Y2ZnIn (P4/mmm)

The starting structure is a calculated one from the Open Quantum Materials Database.

r2SCAN: meta-GGA DFT (our DFT code), gave the structure
HSE06: hybrid DFT (our DFT code), at the r2SCAN geometry
PBEsol: plane-wave DFT (our DFT code), relaxed for itself
PET-MAD-S 1.6: machine-learned potential, relaxed for itself

Computing times, on virtual CPUs of a shared AMD EPYC server
Method | k-points | One run
r2SCAN (our DFT code) | 10×10×5 | 23 s on 1 CPU
r2SCAN (GPAW) | 10×10×5 | not given
PBEsol (our DFT code) | 10×10×5 | 19 s on 1 CPU
r2SCAN+SOC (our DFT code) | 10×10×5 | 40 s on 1 CPU
HSE06 (our DFT code) | 10×10×5 | 67 s on 4 CPUs
PET-MAD-S 1.6 | n/a | under 1 s on 1 CPU
One run is the wall time to compute the 4-atom cell from scratch, at fixed geometry with those k-points, plus any analysis of its bands, orbitals and charges, which differs between methods.

The Fermi velocity is from interpolated bands, which at times puts it 10 to 20% too low. HSE06 tends to make a metal's bands too wide and its moments too large, so a GGA is often nearer to measurement. The density of states is a broadened average over interpolated bands, and can be 20% or more from the value at the Fermi level itself.

The crystal is tetragonal, P4/mmm (No. 123), with a = 3.636 Å, c = 7.409 Å. Its sites are Zn 1c (1/2, 1/2, 0); Y 2g (0, 0, 0.232); In 1d (1/2, 1/2, 1/2).

Property | r2SCAN | HSE06 | PBEsol | PET-MAD-S 1.6
Formation energy (eV/atom) | −0.532 | n/a | −0.475 | −0.526
Volume per atom (Å³) | 24.50 | n/a | 23.61 | 24.57
Bulk modulus (GPa) | n/a | n/a | 67 | 58
Density of states at E_F (states/eV per atom) | 0.64 | 0.52 | 0.73 | n/a
Shear modulus (GPa) | n/a | n/a | 36 | 29
Debye temperature from elasticity (K) | n/a | n/a | 277 | 248
Highest phonon at Γ (cm⁻¹) | n/a | n/a | 156 | 152
Mean Fermi velocity (10⁵ m/s) | 3.8 | 4.6 | 3.2 | n/a

It has no band gap in r2SCAN, and the states at the Fermi level are mainly Y d. It has none in HSE06 either.

At 0 K, PBEsol finds no imaginary vibration at the zone centre.